Crystal record: Ga3Al4P3As4 (R3m)

Ga3Al4P3As4 was derived from In3Al4P3As4 (R3m; itself made from AlAs by substitution) by replacing In by Ga.

We optimised the atoms and lattice with plane-wave r2SCAN in our DFT code, keeping the symmetry. We then ran the hybrid HSE06 (our DFT code) on the result.

Computing times, on virtual CPUs of a shared Intel Xeon server
Method | k-points | One run
r2SCAN (our DFT code) | 7×7×7 | 2.7 min on 2 CPUs
r2SCAN+rVV10 (our DFT code) | 7×7×7 | 2.9 min on 1 CPU
mBEEF (VASP) | 7×7×7 | not given
HSE06 (our DFT code) | 4×4×4 | 1.8 min on 4 CPUs
HSE12s (our DFT code) | 4×4×4 | 88 s on 4 CPUs
One run is the wall time to compute the 14-atom cell from scratch, at fixed geometry with those k-points, plus any analysis of its bands, orbitals and charges, which differs between methods.

The formation energy's elemental references include orthorhombic P. For the thermal conductivity, force constants were fitted to randomly displaced supercells, with k-meshes of their own, for the phonons' Boltzmann equation with three-phonon, four-phonon and isotope scattering. The crystal is perfect, ordered and at its 0 K volume, and conduction and scattering by electrons are left out. With r2SCAN or PBEsol, half of about 90 measured crystals came within a fifth and nine in ten within a factor of 2, not counting the softest and most anharmonic, for which no value is given. A random alloy can conduct several times less than an ordered one, and tens of times less if its masses differ widely. A learned potential lacks long-range dipole forces, and is typically 10 to 25% from DFT.

Property | r2SCAN | HSE06
Band gap (eV) | 1.60 | 1.92
Formation energy (eV/atom) | −0.588 | n/a
Volume per atom (Å³) | 21.78 | n/a
Mean lattice thermal conductivity at 300 K (W/(m K)) | 34.5 | n/a

In r2SCAN the valence edge is mainly As p. The machine-learned potential PET-OMAD-S disagrees on the formation energy, giving −0.421 eV/atom. PBEsol in our DFT code disagrees on the formation energy, giving −0.427 eV/atom.

At 0 K, r2SCAN finds no imaginary vibration at the zone centre.

The crystal is trigonal (R3m). Its primitive cell in extended XYZ format, in Å:
14
Lattice="-3.949 0 0 1.9745 -3.4199 0 1.9745 1.14 22.5737" pbc="T T T"
Al 0 0 0.075
Al 0 0 19.342
Al 0 -2.28 12.918
Al -1.975 -1.14 6.322
P 1.975 -1.14 18.597
P 0 -2.28 5.578
P 0 0 2.444
As 0 0 21.8
As 0 -2.28 15.373
As 0 0 12.08
As -1.975 -1.14 8.78
Ga 1.975 -1.14 16.229
Ga 0 0 9.629
Ga 0 -2.28 3.204